Relaxed structures: GeBi2S2Te2

In GeBi2S2Te2 at 1.5 GPa, every Bi atom was replaced by Sc, As or In. Each began in the structure of GeBi2S2Te2, and the atoms and the lattice relaxed at 1.5 GPa within its symmetry.

GeSc2S2Te2 (R3m), at 1.5 GPa, relaxed in rVV10:
{"group": "R3m", "cell": {"a": 3.66, "c": 46.783}, "sites": [["Ge", "3a", 0, 0, 0.9867], ["S", "3a", 0, 0, 0.2921], ["S", "3a", 0, 0, 0.5654], ["Sc", "3a", 0, 0, 0.1431], ["Sc", "3a", 0, 0, 0.8728], ["Te", "3a", 0, 0, 0.4362], ["Te", "3a", 0, 0, 0.7037]]}

GeAs2S2Te2 (R3m), at 1.5 GPa, relaxed in rVV10:
{"group": "R3m", "cell": {"a": 3.932, "c": 37.953}, "sites": [["As", "3a", 0, 0, 0.1372], ["As", "3a", 0, 0, 0.8501], ["Ge", "3a", 0, 0, 0.0141], ["S", "3a", 0, 0, 0.4395], ["S", "3a", 0, 0, 0.7121], ["Te", "3a", 0, 0, 0.2849], ["Te", "3a", 0, 0, 0.5621]]}

GeIn2S2Te2 (R3m), at 1.5 GPa, relaxed in rVV10:
{"group": "R3m", "cell": {"a": 3.751, "c": 44.637}, "sites": [["Ge", "3a", 0, 0, 0.0148], ["In", "3a", 0, 0, 0.1309], ["In", "3a", 0, 0, 0.8506], ["S", "3a", 0, 0, 0.4345], ["S", "3a", 0, 0, 0.7101], ["Te", "3a", 0, 0, 0.296], ["Te", "3a", 0, 0, 0.5631]]}
